Relaxed structures: ErNiSb

Films of ErNiSb with (110) faces were cut to different thicknesses. Each has the bulk's composition, and bare surfaces. The in-plane lattice was held at the bulk's, and all atoms relaxed.

The (110) surface of ErNiSb (F-43m), 4.4 Å film, spin-polarized, relaxed in PBEsol:
6
Lattice="6.2514 0 0 0 4.4204 0 0 0 15.2101" pbc="T T F"
Er 3.089 2.21 6.342
Sb 6.163 2.21 6.609
Ni 4.814 0 6.779
Ni 1.688 2.21 8.431
Sb 3.037 0 8.601
Er 6.215 0 8.868

The (110) surface of ErNiSb (F-43m), 6.6 Å film, spin-polarized, relaxed in PBEsol:
9
Lattice="6.2514 0 0 0 4.4204 0 0 0 17.4201" pbc="T T F"
Er 3.042 2.21 6.421
Sb 6.148 2.21 6.44
Ni 4.772 0 6.69
Er 0.072 0 8.71
Sb 3.156 0 8.71
Ni 1.669 2.21 8.71
Ni 4.772 0 10.73
Er 3.042 2.21 10.999
Sb 6.148 2.21 10.98

The (110) surface of ErNiSb (F-43m), 8.8 Å film, spin-polarized, relaxed in PBEsol:
12
Lattice="6.2514 0 0 0 4.4204 0 0 0 19.6302" pbc="T T F"
Er 3.058 2.21 6.411
Sb 6.171 2.21 6.488
Ni 4.785 0 6.701
Sb 3.12 0 8.647
Ni 1.605 2.21 8.642
Er 0.016 0 8.761
Er 3.141 2.21 10.869
Ni 4.73 0 10.988
Sb 6.246 2.21 10.983
Ni 1.659 2.21 12.929
Sb 3.045 0 13.143
Er 6.184 0 13.219
